Relaxed structures: FeIrMnGa

In FeIrMnGa, a fraction x of the Ga atoms was replaced by Al. Every composition used one cell of 16 atoms with 4 of these sites, and the atoms and the lattice relaxed.

FeIrMnGa (F-43m), spin-polarized, relaxed in PBEsol (VASP):
{"group": "F-43m", "cell": {"a": 5.908}, "sites": [["Fe", "4a", 0, 0, 0], ["Ga", "4b", 0, 0, 0.5], ["Ir", "4c", 0.25, 0.25, 0.25], ["Mn", "4d", 0.25, 0.25, 0.75]]}

FeIrMnGa (F-43m), spin-polarized, relaxed in LDA (our DFT code) (doubtful):
{"group": "F-43m", "cell": {"a": 5.771}, "sites": [["Fe", "4a", 0, 0, 0], ["Ga", "4b", 0, 0, 0.5], ["Ir", "4c", 0.25, 0.25, 0.25], ["Mn", "4d", 0.25, 0.25, 0.75]]}

FeIrMnGa (F-43m), spin-polarized, relaxed in OFR2 (VASP):
{"group": "F-43m", "cell": {"a": 5.926}, "sites": [["Fe", "4a", 0, 0, 0], ["Ga", "4b", 0, 0, 0.5], ["Ir", "4c", 0.25, 0.25, 0.25], ["Mn", "4d", 0.25, 0.25, 0.75]]}

Fe4Ir4Mn4AlGa3 (P-43m), spin-polarized, relaxed in LDA (our DFT code) (doubtful):
{"group": "P-43m", "cell": {"a": 5.768}, "sites": [["Al", "1b", 0.5, 0.5, 0.5], ["Fe", "1a", 0, 0, 0], ["Fe", "3c", 0, 0.5, 0.5], ["Ga", "3d", 0, 0, 0.5], ["Ir", "4e", 0.2514, 0.2514, 0.2514], ["Mn", "4e", 0.2498, 0.2498, 0.7502]]}

Fe4Ir4Mn4AlGa3 (P-43m), spin-polarized, relaxed in r2SCAN (our DFT code):
{"group": "P-43m", "cell": {"a": 6.002}, "sites": [["Al", "1b", 0.5, 0.5, 0.5], ["Fe", "1a", 0, 0, 0], ["Fe", "3c", 0, 0.5, 0.5], ["Ga", "3d", 0, 0, 0.5], ["Ir", "4e", 0.2519, 0.2519, 0.2519], ["Mn", "4e", 0.2485, 0.2485, 0.7515]]}

Fe4Ir4Mn4AlGa3 (P-43m), spin-polarized, relaxed in HSE06 (our DFT code) (doubtful):
{"group": "P-43m", "cell": {"a": 6.087}, "sites": [["Al", "1b", 0.5, 0.5, 0.5], ["Fe", "1a", 0, 0, 0], ["Fe", "3c", 0, 0.5, 0.5], ["Ga", "3d", 0, 0, 0.5], ["Ir", "4e", 0.2521, 0.2521, 0.2521], ["Mn", "4e", 0.2505, 0.2505, 0.7495]]}

Fe2Ir2Mn2AlGa (P-4m2), spin-polarized, relaxed in PBEsol (VASP):
{"group": "P-4m2", "cell": {"a": 4.173, "c": 5.907}, "sites": [["Al", "1d", 0, 0, 0.5], ["Fe", "1a", 0, 0, 0], ["Fe", "1c", 0.5, 0.5, 0.5], ["Ga", "1b", 0.5, 0.5, 0], ["Ir", "2g", 0, 0.5, 0.7473], ["Mn", "2g", 0, 0.5, 0.2483]]}

Fe2Ir2Mn2AlGa (P-4m2), spin-polarized, relaxed in LDA (our DFT code) (doubtful):
{"group": "P-4m2", "cell": {"a": 4.074, "c": 5.767}, "sites": [["Al", "1d", 0, 0, 0.5], ["Fe", "1a", 0, 0, 0], ["Fe", "1c", 0.5, 0.5, 0.5], ["Ga", "1b", 0.5, 0.5, 0], ["Ir", "2g", 0, 0.5, 0.7475], ["Mn", "2g", 0, 0.5, 0.2495]]}

Fe2Ir2Mn2AlGa (P-4m2), spin-polarized, relaxed in OFR2 (VASP):
{"group": "P-4m2", "cell": {"a": 4.186, "c": 5.925}, "sites": [["Al", "1d", 0, 0, 0.5], ["Fe", "1a", 0, 0, 0], ["Fe", "1c", 0.5, 0.5, 0.5], ["Ga", "1b", 0.5, 0.5, 0], ["Ir", "2g", 0, 0.5, 0.7472], ["Mn", "2g", 0, 0.5, 0.2477]]}

Fe2Ir2Mn2AlGa (P-4m2), spin-polarized, relaxed in r2SCAN (our DFT code):
{"group": "P-4m2", "cell": {"a": 4.244, "c": 5.995}, "sites": [["Al", "1d", 0, 0, 0.5], ["Fe", "1a", 0, 0, 0], ["Fe", "1c", 0.5, 0.5, 0.5], ["Ga", "1b", 0.5, 0.5, 0], ["Ir", "2g", 0, 0.5, 0.7464], ["Mn", "2g", 0, 0.5, 0.2469]]}

Fe2Ir2Mn2AlGa (P-4m2), spin-polarized, relaxed in HSE06 (our DFT code) (doubtful):
{"group": "P-4m2", "cell": {"a": 4.289, "c": 6.174}, "sites": [["Al", "1d", 0, 0, 0.5], ["Fe", "1a", 0, 0, 0], ["Fe", "1c", 0.5, 0.5, 0.5], ["Ga", "1b", 0.5, 0.5, 0], ["Ir", "2g", 0, 0.5, 0.7383], ["Mn", "2g", 0, 0.5, 0.2464]]}

Fe4Ir4Mn4Al3Ga (P-43m), spin-polarized, relaxed in LDA (our DFT code) (doubtful):
{"group": "P-43m", "cell": {"a": 5.76}, "sites": [["Al", "3c", 0, 0.5, 0.5], ["Fe", "1b", 0.5, 0.5, 0.5], ["Fe", "3d", 0, 0, 0.5], ["Ga", "1a", 0, 0, 0], ["Ir", "4e", 0.2512, 0.2512, 0.7488], ["Mn", "4e", 0.2497, 0.2497, 0.2497]]}

Fe4Ir4Mn4Al3Ga (P-43m), spin-polarized, relaxed in r2SCAN (our DFT code):
{"group": "P-43m", "cell": {"a": 5.997}, "sites": [["Al", "3c", 0, 0.5, 0.5], ["Fe", "1b", 0.5, 0.5, 0.5], ["Fe", "3d", 0, 0, 0.5], ["Ga", "1a", 0, 0, 0], ["Ir", "4e", 0.2517, 0.2517, 0.7483], ["Mn", "4e", 0.2484, 0.2484, 0.2484]]}

Fe4Ir4Mn4Al3Ga (P-43m), spin-polarized, relaxed in HSE06 (our DFT code) (doubtful):
{"group": "P-43m", "cell": {"a": 6.075}, "sites": [["Al", "3c", 0, 0.5, 0.5], ["Fe", "1b", 0.5, 0.5, 0.5], ["Fe", "3d", 0, 0, 0.5], ["Ga", "1a", 0, 0, 0], ["Ir", "4e", 0.2536, 0.2536, 0.7464], ["Mn", "4e", 0.2487, 0.2487, 0.2487]]}

FeIrMnAl (F-43m), spin-polarized, relaxed in PBEsol (VASP):
{"group": "F-43m", "cell": {"a": 5.896}, "sites": [["Al", "4b", 0, 0, 0.5], ["Fe", "4a", 0, 0, 0], ["Ir", "4c", 0.25, 0.25, 0.25], ["Mn", "4d", 0.25, 0.25, 0.75]]}

FeIrMnAl (F-43m), spin-polarized, relaxed in LDA (our DFT code) (doubtful):
{"group": "F-43m", "cell": {"a": 5.756}, "sites": [["Al", "4b", 0, 0, 0.5], ["Fe", "4a", 0, 0, 0], ["Ir", "4c", 0.25, 0.25, 0.25], ["Mn", "4d", 0.25, 0.25, 0.75]]}

FeIrMnAl (F-43m), spin-polarized, relaxed in r2SCAN (our DFT code):
{"group": "F-43m", "cell": {"a": 5.995}, "sites": [["Al", "4b", 0, 0, 0.5], ["Fe", "4a", 0, 0, 0], ["Ir", "4c", 0.25, 0.25, 0.25], ["Mn", "4d", 0.25, 0.25, 0.75]]}

FeIrMnAl (F-43m), spin-polarized, relaxed in HSE06 (our DFT code) (doubtful):
{"group": "F-43m", "cell": {"a": 6.078}, "sites": [["Al", "4b", 0, 0, 0.5], ["Fe", "4a", 0, 0, 0], ["Ir", "4c", 0.25, 0.25, 0.25], ["Mn", "4d", 0.25, 0.25, 0.75]]}
